Relaxed structures: Cd2SSe

Biaxial strain was applied to Cd2SSe in the (0001) plane. Positive strain is tensile. The atoms and the rest of the lattice relaxed, so that the only stress is the imposed one.

Cd2SSe (P3m1), -1.5% biaxial strain in the (0001) plane, relaxed in PBEsol (GPAW):
{"group": "P3m1", "cell": {"a": 4.141, "c": 6.959}, "sites": [["Cd", "1a", 0, 0, 0.0144], ["Cd", "1b", "1/3", "2/3", 0.4925], ["S", "1a", 0, 0, 0.3751], ["Se", "1b", "1/3", "2/3", 0.8697]]}

Cd2SSe (P3m1), -3% biaxial strain in the (0001) plane, relaxed in PBEsol (GPAW):
{"group": "P3m1", "cell": {"a": 4.078, "c": 7.055}, "sites": [["Cd", "1a", 0, 0, 0.0175], ["Cd", "1b", "1/3", "2/3", 0.4959], ["S", "1a", 0, 0, 0.3718], ["Se", "1b", "1/3", "2/3", 0.8665]]}

Cd2SSe (P3m1), -4.5% biaxial strain in the (0001) plane, relaxed in PBEsol (GPAW):
{"group": "P3m1", "cell": {"a": 4.015, "c": 7.15}, "sites": [["Cd", "1a", 0, 0, 0.0206], ["Cd", "1b", "1/3", "2/3", 0.4993], ["S", "1a", 0, 0, 0.3685], ["Se", "1b", "1/3", "2/3", 0.8633]]}

Cd2SSe (P3m1), -4.5% biaxial strain in the (0001) plane, other dimensions held, relaxed in PBEsol (GPAW):
{"group": "P3m1", "cell": {"a": 4.015, "c": 6.865}, "sites": [["Cd", "1a", 0, 0, 0.0174], ["Cd", "1b", "1/3", "2/3", 0.4946], ["S", "1a", 0, 0, 0.3733], ["Se", "1b", "1/3", "2/3", 0.8663]]}
